Crystal record: Pd2NiB3 (Cmcm)

This crystal was modelled from Fe2NiB3 (Cmcm; itself made from FeB by substitution) by replacing Fe by Pd.

Method
PBEsol: plane-wave DFT, gave the structure
PET-OMat-S: machine-learned potential, relaxed for itself

Computing times, on virtual CPUs of a shared Intel Xeon (Granite Rapids) server
Method | k-points | One run
PBEsol | 12×12×12 | 2 min on 4 CPUs
r2SCAN | 12×12×12 | 4 min on 2 CPUs
PET-OMat-S | n/a | under 1 s on 1 CPU
One run is the wall time to compute the 12-atom cell from scratch, at fixed geometry with those k-points, plus any analysis of its bands, orbitals and charges, which differs between methods.

The density of states is a broadened average over interpolated bands, and can be 20% or more from the value at the Fermi level itself. The properties listed below are for a state with no moment on Ni.

Properties
Property | Method and value
Formation energy (eV/atom) | PBEsol gives −0.111, PET-OMat-S gives −0.011
Volume per atom (Å³) | PBEsol gives 9.40, PET-OMat-S gives 9.79
Density of states within 0.4 eV of E_F (states/eV per atom) | PBEsol gives 0.32

It has no band gap in PBEsol, and the states at the Fermi level are mainly B p, Pd d and Ni d.

Stability
At 0 K, PET-OMat-S finds a vibration that is very soft or unstable.

Structure
The crystal is orthorhombic (Cmcm). Its primitive cell in POSCAR format:
Pd2NiB3
1.0
3.1856 0 0
0 0 3.0563
1.5928 -11.5863 0
B Pd Ni
6 4 2
Direct
0.4822 0.25 0.0355
0.5178 0.75 0.9645
0.8167 0.25 0.3667
0.8592 0.75 0.2817
0.1408 0.25 0.7183
0.1833 0.75 0.6333
0.3896 0.25 0.2207
0.6104 0.75 0.7793
0.7142 0.25 0.5717
0.2858 0.75 0.4283
0.956 0.75 0.088
0.044 0.25 0.912